Relaxed structures: AuAg7

One point defect at a time was put into AuAg7: Ag vacancy (site 1 of 7); Au vacancy. The perfect cell has 32 atoms. Its lattice was held, and the atoms relaxed.

A neutral Ag vacancy (site 1 of 7) in AuAg7 (Pmm2), 32-atom cell, relaxed in PBEsol (VASP):
{"group": "Fmm2", "cell": {"a": 9.425, "b": 11.384, "c": 19.912}, "sites": [["Ag", "4a", 0, 0, 0.0838], ["Ag", "4a", 0, 0, 0.3337], ["Ag", "4a", 0, 0, 0.5842], ["Ag", "8b", 0.25, 0.25, 0.1662], ["Ag", "8b", 0.25, 0.25, 0.4158], ["Ag", "8c", 0, 0.1232, 0.7105], ["Ag", "8c", 0, 0.1241, 0.9586], ["Ag", "8c", 0, 0.1252, 0.4585], ["Ag", "8c", 0, 0.1257, 0.2086], ["Ag", "8c", 0, 0.2439, 0.834], ["Ag", "8c", 0, 0.2493, 0.5842], ["Ag", "8d", 0.2456, 0, 0.9149], ["Ag", "8d", 0.2499, 0, 0.6665], ["Ag", "16e", 0.2497, 0.1248, 0.0407], ["Au", "16e", 0.2495, 0.1243, 0.7916]]}

A neutral Au vacancy in AuAg7 (Pmm2), 32-atom cell, relaxed in PBEsol (VASP):
{"group": "Fmm2", "cell": {"a": 9.425, "b": 11.384, "c": 19.912}, "sites": [["Ag", "4a", 0, 0, 0.4155], ["Ag", "4a", 0, 0, 0.9171], ["Ag", "8b", 0.25, 0.25, 0.084], ["Ag", "8b", 0.25, 0.25, 0.3337], ["Ag", "8c", 0, 0.1235, 0.0434], ["Ag", "8c", 0, 0.1236, 0.2893], ["Ag", "8c", 0, 0.1254, 0.7911], ["Ag", "8c", 0, 0.1255, 0.5415], ["Ag", "8c", 0, 0.2496, 0.4162], ["Ag", "8d", 0.2477, 0, 0.084], ["Ag", "8d", 0.2499, 0, 0.8334], ["Ag", "16e", 0.2473, 0.1242, 0.208], ["Ag", "16e", 0.2493, 0.125, 0.9591], ["Au", "4a", 0, 0, 0.6665], ["Au", "8c", 0, 0.2465, 0.1664]]}
